Relaxed structures: ScInN2

In ScInN2, every In atom was replaced by Al or Ga. Each began in the structure of ScInN2, and the atoms and the lattice relaxed within its symmetry.

ScInN2 (R-3m), relaxed in PBEsol (VASP):
{"group": "R-3m", "cell": {"a": 3.252, "c": 15.569}, "sites": [["In", "3a", 0, 0, 0], ["N", "6c", 0, 0, 0.2457], ["Sc", "3b", 0, 0, 0.5]]}

ScInN2 (R-3m), relaxed in r2SCAN+rVV10 (VASP):
{"group": "R-3m", "cell": {"a": 3.259, "c": 15.655}, "sites": [["In", "3a", 0, 0, 0], ["N", "6c", 0, 0, 0.2463], ["Sc", "3b", 0, 0, 0.5]]}

ScAlN2 (R-3m), relaxed in PBEsol (VASP):
{"group": "R-3m", "cell": {"a": 3.033, "c": 14.697}, "sites": [["Al", "3a", 0, 0, 0], ["N", "6c", 0, 0, 0.2565], ["Sc", "3b", 0, 0, 0.5]]}

ScAlN2 (R-3m), relaxed in r2SCAN+rVV10 (VASP):
{"group": "R-3m", "cell": {"a": 3.036, "c": 14.751}, "sites": [["Al", "3a", 0, 0, 0], ["N", "6c", 0, 0, 0.257], ["Sc", "3b", 0, 0, 0.5]]}

ScGaN2 (R-3m), relaxed in r2SCAN+rVV10 (VASP):
{"group": "R-3m", "cell": {"a": 3.113, "c": 14.834}, "sites": [["Ga", "3a", 0, 0, 0], ["N", "6c", 0, 0, 0.2537], ["Sc", "3b", 0, 0, 0.5]]}

ScGaN2 (R-3m), held on the lattice of ScInN2, relaxed in PBEsol (VASP):
{"group": "R-3m", "cell": {"a": 3.252, "c": 15.569}, "sites": [["Ga", "3a", 0, 0, 0], ["N", "6c", 0, 0, 0.2523], ["Sc", "3b", 0, 0, 0.5]]}

ScGaN2 (R-3m), held on the lattice of ScInN2, relaxed in r2SCAN+rVV10 (VASP):
{"group": "R-3m", "cell": {"a": 3.259, "c": 15.655}, "sites": [["Ga", "3a", 0, 0, 0], ["N", "6c", 0, 0, 0.2528], ["Sc", "3b", 0, 0, 0.5]]}
